Orthorhombic Zr2Pt2Si3Ge from first principles

Zr2Pt2Si3Ge was derived from TiPtSi2 (Pmc21; itself made from TiSi by substitution) by replacing Ti by Zr, then replacing 25% of the Si by Ge in an ordered pattern.

VASP relaxed the cell in LDA, with PBE PAW potentials (Si, Ge_d, Zr_sv, Pt), a 500 eV cutoff, Gaussian smearing of 0.1 eV. A copy was also relaxed with the machine-learned potential MACE-MPA-0.

Computing times, on virtual CPUs of a shared server
Method | k-points | One run
LDA (VASP) | 5×10×7 | 3.1 min on 1 CPU
MACE-MPA-0 | n/a | under 1 s on 1 CPU
One run is the wall time to compute the 8-atom cell from scratch, at fixed geometry with those k-points, plus any analysis of its bands, orbitals and charges, which differs between methods.

A machine-learned potential finds that this structure, once disturbed, distorts and gains at least 32 meV per atom. The density of states is a broadened average over interpolated bands, and can be 20% or more from the value at the Fermi level itself.

data_Zr2Pt2Si3Ge
_symmetry_space_group_name_H-M 'Pmm2'
_symmetry_Int_Tables_number 25
_cell_length_a 3.663
_cell_length_b 7.358
_cell_length_c 4.795
_cell_angle_alpha 90
_cell_angle_beta 90
_cell_angle_gamma 90
loop_
_atom_site_label
_atom_site_fract_x
_atom_site_fract_y
_atom_site_fract_z
Ge1 0 0.5 0.4296
Si1 0.5 0.5 0.8385
Si2 0.5 0 0.1476
Si3 0 0 0.5657
Zr1 0 0.2505 0.0003
Pt1 0.5 0.2378 0.509

At 0 K, MACE-MPA-0 finds a vibration that is very soft or unstable.

Formation energy (eV/atom): LDA gives −0.717, MACE-MPA-0 gives −0.659
Volume per atom (Å³): LDA gives 16.16, MACE-MPA-0 gives 16.92
Bulk modulus (GPa): MACE-MPA-0 gives 125
Density of states within 0.4 eV of E_F (states/eV per atom): LDA gives 0.51

It has no band gap in LDA, and the states at the Fermi level are mainly Zr d and Pt d.